Computed properties of SbGa3N2As2 (P3m1)

SbGa3N2As2 was derived from InGa3N2As2 (P3m1; itself made from GaN by substitution) by replacing In by Sb.

Structure relaxed by r2SCAN in our DFT code. Relaxed separately: the hybrid HSE06 (our DFT code), PBEsol (our DFT code) and the machine-learned potential PET-MAD-S 1.6.

Computing times, on virtual CPUs of a shared AMD EPYC server
Method | k-points | One run
r2SCAN (our DFT code) | 12×12×3 | 67 s on 1 CPU
PBEsol (our DFT code) | 12×12×3 | 49 s on 1 CPU
LAK (VASP) | 12×12×3 | not given
MS-PBEl (VASP) | 12×12×3 | not given
HSE06 (our DFT code) | 11×11×3 | 2.1 min on 8 CPUs
HISS (our DFT code) | 11×11×3 | 59 s on 8 CPUs
PET-MAD-S 1.6 | n/a | under 1 s on 1 CPU
One run is the wall time to compute the 8-atom cell from scratch, at fixed geometry with those k-points, plus any analysis of its bands, orbitals and charges, which differs between methods.

The cell's proportions changed by 30% as it relaxed. A machine-learned potential finds that this structure, once disturbed, distorts and gains at least 78 meV per atom. HSE06 tends to make a metal's bands too wide and its moments too large, so a GGA is often nearer to measurement. The density of states is a broadened average over interpolated bands, and can be 20% or more from the value at the Fermi level itself. A review of the runs doubts the highest phonon at Γ, volume per atom, formation energy and bulk modulus from PET-MAD-S 1.6, as this method may have relaxed the cell to another structure than the given one.

The crystal is trigonal (P3m1). Its primitive cell in fractional coordinates:
a, b, c = 3.309, 3.309, 14.519 Å; α, β, γ = 90°, 90°, 120°
N 0.6667 0.3333 0.4672
N 0.3333 0.6667 0.6432
Ga 0.6667 0.3333 0.3339
Ga 0.3333 0.6667 0.5095
Ga 0.6667 0.3333 0.6869
As 0.3333 0.6667 0.2353
As 0.6667 0.3333 0.8587
Sb 0.3333 0.6667 0.0152

At 0 K, PBEsol finds a vibration that is very soft or unstable.

Property | r2SCAN | HSE06 | PBEsol | PET-MAD-S 1.6
Formation energy (eV/atom) | −0.064 | −0.010 | −0.071 | −0.086
Volume per atom (Å³) | 17.20 | 17.02 | 16.85 | 18.20
Bulk modulus (GPa) | n/a | n/a | n/a | 53
Density of states at E_F (states/eV per atom) | 0.22 | 0.19 | 0.22 | n/a
Highest phonon at Γ (cm⁻¹) | 670 | 681 | 656 | 623

It has no band gap in r2SCAN. It has none in HSE06 or HISS either.